Relaxed structures: SiC

The amount of B in SiC was varied, by putting it in place of one C atom (site 5 of 8) in cells of 48 and 16 atoms. In each cell the atoms and the lattice relaxed.

B substituting for C (site 5 of 8) in SiC (R3m), 4.17% B, relaxed in PBEsol:
48
Lattice="-0.0001 -5.3428 0.0001 -4.6269 2.6713 -0.0002 1.5418 -0.8902 -20.2537" pbc="T T T"
C -0.001 -3.562 -18.37
C -1.543 -0.89 -18.371
C -3.085 1.781 -18.376
Si -1.545 -2.672 -17.746
Si -3.085 0.002 -17.746
Si 0.001 -0.001 -17.746
C -1.547 -2.673 -15.86
C -3.085 0.005 -15.86
C 0.003 -0.002 -15.86
Si -3.085 -1.773 -15.231
Si -0.007 -1.784 -15.231
Si -1.536 0.887 -15.231
C -3.085 -1.764 -13.345
C -0.015 -1.789 -13.345
C -1.528 0.882 -13.345
Si 0 -3.562 -12.687
Si -1.543 -0.89 -12.687
Si -3.085 1.781 -12.73
C -0.001 -3.562 -10.769
C -1.543 -0.89 -10.769
B -3.085 1.781 -10.788
Si -0.027 -1.796 -10.076
Si -3.085 -1.75 -10.076
Si -1.516 0.875 -10.076
C -3.085 -1.766 -8.186
C -0.013 -1.788 -8.186
C -1.53 0.883 -8.186
Si -1.548 -2.674 -7.558
Si -3.085 0.006 -7.558
Si 0.005 -0.003 -7.558
C -1.546 -2.673 -5.671
C -3.085 0.004 -5.671
C 0.003 -0.002 -5.671
Si 0 -3.562 -5.045
Si -1.542 -0.891 -5.045
Si -3.085 1.781 -5.038
C 0 -3.562 -3.157
C -1.542 -0.89 -3.157
C -3.085 1.781 -3.153
Si -3.084 -1.781 -2.528
Si 0 -1.781 -2.528
Si -1.542 0.89 -2.528
C -3.084 -1.781 -0.642
C 0 -1.781 -0.642
C -1.542 0.89 -0.642
Si -1.542 -2.671 -0.009
Si -3.085 0 -0.009
Si 0 0 -0.011

B substituting for C (site 5 of 8) in SiC (R3m), 12.5% B, relaxed in PBEsol:
16
Lattice="-3.0854 0 0 1.5427 -2.672 0 1.5427 0.8907 20.5619" pbc="T T T"
C 0 0 1.869
Si 0 -1.781 2.501
C 0 -1.781 4.381
Si -1.543 -0.891 5.015
C -1.543 -0.891 6.895
Si 0 0 7.542
B 0 0 9.553
Si 1.543 -0.891 10.484
C 1.543 -0.891 12.363
Si 0 -1.781 12.996
C 0 -1.781 14.877
Si 0 0 15.511
C 0 0 17.392
Si 1.543 -0.891 18.025
C 1.543 -0.891 19.906
Si 0 -1.781 20.544
